Computed properties of Ti3CN2 (Cmcm)

This crystal was built from Ti3CN2 (Cmmm; itself made from TiN by substitution) by rearranging the C and N atoms into a pattern of space group Cmcm.

VASP relaxed the cell in r2SCAN, with PBE PAW potentials (C, N, Ti_sv), a 520 eV cutoff, Gaussian smearing of 0.1 eV. A copy was also relaxed with PBEsol (GPAW) and the machine-learned potential PET-OMat-S.

Computing times, on virtual CPUs of a shared Intel Xeon server
Method | k-points | One run
r2SCAN (VASP) | 8×8×7 | not given
r2SCAN (GPAW) | 8×8×7 | 16 min on 8 CPUs
PBEsol (GPAW) | 8×8×7 | 6.7 min on 8 CPUs
rSCAN (VASP) | 8×8×7 | not given
PET-OMat-S | n/a | under 1 s on 1 CPU
One run is the wall time to compute the 12-atom cell from scratch, at fixed geometry with those k-points, plus any analysis of its bands, orbitals and charges, which differs between methods.

The formation energy's elemental references include diamond-cubic C. The density of states is a broadened average over interpolated bands, and can be 20% or more from the value at the Fermi level itself.

Method | Formation energy (eV/atom) | Volume per atom (Å³) | Bulk modulus (GPa) | Density of states within 0.4 eV of E_F (states/eV per atom)
r2SCAN | −1.700 | 9.72 | n/a | 0.34
PBEsol | −1.603 | 9.52 | n/a | 0.34
PET-OMat-S | −1.508 | 9.80 | 252 | n/a

It has no band gap in r2SCAN, and the states at the Fermi level are mainly Ti d.

A sample of this composition has been made, with a cell that fits Fm-3m (Kickinger, 2018).

At 0 K, PET-OMat-S finds no imaginary vibration in a supercell of 24 atoms.

Orthorhombic, Cmcm (No. 63), with a = 4.262 Å, b = 12.834 Å, c = 4.267 Å
C 4c (0, 0.5841, 1/4)
N 4c (0, 0.2492, 1/4), 4c (0, 0.0838, 3/4)
Ti 4c (0, 0.7477, 1/4), 4c (0, 0.0834, 1/4), 4c (0, 0.4178, 1/4)